Crystal record: Ti3Re4Si (Pmmm)

Ti3Re4Si was built from V3Mn4Si (Pmmm) by replacing Mn by Re, then replacing V by Ti.

Structure relaxed by r2SCAN in the program VASP. Also run on that structure: the hybrid HSE06 (VASP). Relaxed separately: the machine-learned potential PET-OMat-S.

Computing times, on virtual CPUs of a shared Intel Xeon server
Method | k-points | One run
r2SCAN (VASP) | 13×9×5 | 6.2 min on 2 CPUs
MVS (VASP) | 13×9×5 | 4.9 min on 2 CPUs
HSE06 (VASP) | 10×8×4 | 39 min on 16 CPUs
PET-OMat-S | n/a | under 1 s on 1 CPU
One run is the wall time to compute the 8-atom cell from scratch, at fixed geometry with those k-points, plus any analysis of its bands, orbitals and charges, which differs between methods. HSE06 (VASP) takes its exact exchange from every second k-point along each axis.

HSE06 tends to make a metal's bands too wide and its moments too large, so a GGA is often nearer to measurement. The density of states is a broadened average over interpolated bands, and can be 20% or more from the value at the Fermi level itself.

data_Ti3Re4Si
_symmetry_space_group_name_H-M 'Pmmm'
_symmetry_Int_Tables_number 47
_cell_length_a 3.127
_cell_length_b 4.302
_cell_length_c 8.643
_cell_angle_alpha 90
_cell_angle_beta 90
_cell_angle_gamma 90
loop_
_atom_site_label
_atom_site_fract_x
_atom_site_fract_y
_atom_site_fract_z
Si1 0 0 0.5
Ti1 0 0 0
Ti2 0 0.5 0.2561
Re1 0.5 0.5 0
Re2 0.5 0.5 0.5
Re3 0.5 0 0.2608

Formation energy (eV/atom): r2SCAN gives −0.409, PET-OMat-S gives −0.374
Volume per atom (Å³): r2SCAN gives 14.53, PET-OMat-S gives 14.71
Bulk modulus (GPa): PET-OMat-S gives 236
Density of states at E_F (states/eV per atom): r2SCAN gives 0.78, HSE06 gives 0.56

It has no band gap in r2SCAN, and the states at the Fermi level are mainly Re d. It has none in HSE06 either.

At 0 K, PET-OMat-S finds no imaginary vibration in a supercell of 64 atoms.